Relaxed structures: Ba2Sr2Ti2Te7Se

Hydrostatic pressure was applied to Ba2Sr2Ti2Te7Se. The atoms and the lattice relaxed at each pressure.

Ba2Sr2Ti2Te7Se (P1), relaxed in PBEsol:
14
Lattice="7.3573 -0.0881 -0.0142 -0.0878 7.3061 -0.0227 -2.9049 0.0074 8.9173" pbc="T T T"
Sr 5.171 1.945 0.377
Te 6.362 5.359 0.745
Ti 1.455 1.78 1.702
Te 3.018 7.173 2.161
Te 3.061 3.715 2.282
Te -0.529 1.799 3.359
Ba 0.486 5.387 3.884
Ba 3.828 1.808 5.069
Te 4.835 5.423 5.52
Te 1.325 0.057 6.707
Se 1.424 3.577 6.673
Ti 2.852 5.389 7.176
Te -1.947 1.895 8.106
Sr -0.789 5.271 8.402

Ba2Sr2Ti2Te7Se (P1), at 2 GPa, relaxed in PBEsol:
14
Lattice="7.1052 -0.0453 -0.0961 -0.044 7.0984 -0.0071 -2.9047 0.009 8.9261" pbc="T T T"
Sr 4.987 1.85 0.292
Te 6.145 5.304 0.681
Ti 1.412 1.733 1.703
Te 3.02 6.956 2.197
Te 3.035 3.631 2.264
Te -0.537 1.746 3.384
Ba 0.456 5.238 3.856
Ba 3.646 1.779 5.042
Te 4.632 5.316 5.449
Te 1.111 0.113 6.607
Se 1.247 3.482 6.627
Ti 2.679 5.275 7.118
Te -1.928 1.832 8.111
Sr -0.811 5.182 8.428

Ba2Sr2Ti2Te7Se (P1), at 2 GPa, relaxed in r2SCAN:
14
Lattice="7.3895 -0.076 0.0039 -0.0754 7.3054 -0.0212 -2.8961 0.0043 8.8692" pbc="T T T"
Sr 5.218 1.933 0.41
Te 6.408 5.396 0.771
Ti 1.467 1.774 1.692
Te 3.046 7.175 2.147
Te 3.077 3.707 2.257
Te -0.5 1.798 3.372
Ba 0.504 5.388 3.877
Ba 3.862 1.807 5.045
Te 4.865 5.438 5.487
Te 1.349 0.061 6.69
Se 1.456 3.591 6.667
Ti 2.89 5.399 7.156
Te -1.937 1.893 8.049
Sr -0.779 5.275 8.344

Ba2Sr2Ti2Te7Se (P1), at 4 GPa, relaxed in PBEsol:
14
Lattice="6.7045 -0.0083 -0.2914 -0.0034 6.9507 0.009 -2.9823 0.0121 9.1927" pbc="T T T"
Sr 4.614 1.787 0.082
Te 5.787 5.255 0.467
Ti 1.322 1.719 1.748
Te 2.957 3.578 2.305
Te 2.95 6.813 2.285
Te -0.586 1.719 3.445
Ba 0.325 5.141 3.861
Ba 3.325 1.758 5.118
Te 4.262 5.215 5.498
Te 0.745 0.148 6.605
Se 0.888 3.414 6.666
Ti 2.328 5.179 7.156
Te -2.007 1.814 8.411
Sr -0.879 5.141 8.726

Ba2Sr2Ti2Te7Se (P1), at 4 GPa, relaxed in r2SCAN (doubtful: it relaxed to a cell whose proportions differ from the given one's by over 8%):
14
Lattice="7.2201 -0.0515 -0.0402 -0.0487 7.1374 -0.0116 -2.8831 0.0052 8.8304" pbc="T T T"
Sr 5.105 1.864 0.367
Te 6.263 5.326 0.745
Ti 1.435 1.734 1.682
Te 3.055 3.639 2.23
Te 3.044 6.998 2.156
Te -0.5 1.758 3.384
Ba 0.494 5.266 3.849
Ba 3.74 1.782 5.002
Te 4.733 5.338 5.41
Te 1.221 0.098 6.606
Se 1.349 3.507 6.613
Ti 2.787 5.297 7.093
Te -1.914 1.839 8.001
Sr -0.792 5.192 8.312

Ba2Sr2Ti2Te7Se (P1), at 6 GPa, relaxed in PBEsol:
14
Lattice="6.434 0.0511 -0.4348 0.057 6.8203 0.0283 -3.049 0.0113 9.3729" pbc="T T T"
Sr 4.39 1.763 -0.046
Te 5.585 5.218 0.324
Ti 1.271 1.715 1.771
Te 2.906 3.549 2.318
Te 2.957 6.7 2.336
Te -0.575 1.716 3.509
Ba 0.244 5.084 3.874
Ba 3.111 1.737 5.152
Te 3.997 5.127 5.508
Te 0.481 0.192 6.615
Se 0.641 3.368 6.703
Ti 2.103 5.095 7.185
Te -2.086 1.8 8.607
Sr -0.931 5.114 8.911
